Computed properties of YIn4GaN6 (C2/m)

YIn4GaN6 was derived from ScIn4GaN6 (C2/m; itself made from InN by substitution) by replacing Sc by Y.

How was it computed?
We optimised the atoms and lattice with plane-wave HSE06 in our DFT code, keeping the symmetry. For comparison we relaxed it with r2SCAN (our DFT code) and the machine-learned potential PET-OMAD-S.

Computing times, on virtual CPUs of a shared AMD EPYC server
Method | k-points | One run
HSE06 (our DFT code) | 8×5×8 | 52 s on 8 CPUs
r2SCAN (our DFT code) | 8×5×8 | 66 s on 1 CPU
RS-DDH (our DFT code) | 5×3×5 | 44 s on 2 CPUs
PET-OMAD-S | n/a | under 1 s on 1 CPU
One run is the wall time to compute the 12-atom cell from scratch, at fixed geometry with those k-points, plus any analysis of its bands, orbitals and charges, which differs between methods. One run of RS-DDH (our DFT code) leaves out the run for its permittivity.

A machine-learned potential finds that this structure, once disturbed, distorts and gains at least 10 meV per atom.

Where are the atoms?
The crystal is monoclinic (C2/m). Its primitive cell in fractional coordinates:
a, b, c = 3.271, 5.675, 8.624 Å; α, β, γ = 71.09°, 100.93°, 90°
N 0.9235 0.9333 0.847
N 0.414 0.418 0.828
N 0.586 0.582 0.172
N 0.0765 0.0667 0.153
N 0.2502 0.2438 0.5005
N 0.7498 0.7562 0.4995
Y 0 0.5 0
Ga 0.5 0 0
In 0.8352 0.331 0.6705
In 0.3329 0.837 0.6657
In 0.1648 0.669 0.3295
In 0.6671 0.163 0.3343

What is known of its stability?
At 0 K, PBEsol in our DFT code finds it unstable, with imaginary vibration at the zone centre (down to 100i cm⁻¹).

What does the calculation predict?
Property | HSE06 | r2SCAN | PET-OMAD-S
Band gap (eV) | 1.13 | 0.49 | n/a
Formation energy (eV/atom) | −0.086 | −0.262 | −0.204
Volume per atom (Å³) | 12.36 | 12.50 | 12.40
Harmonic-mean electron mass (m_e) | n/a | 0.095 | n/a

In HSE06 the gap is direct. PBEsol in our DFT code disagrees on the band gap, giving 0.11 eV. optPBE-vdW typically makes a semiconductor's gap 1.0 eV too narrow. OptPBE-vdW in the program VASP disagrees on the band gap, giving 0.18 eV. The tight-binding model GFN1-xTB has no result, as it failed a test of convergence.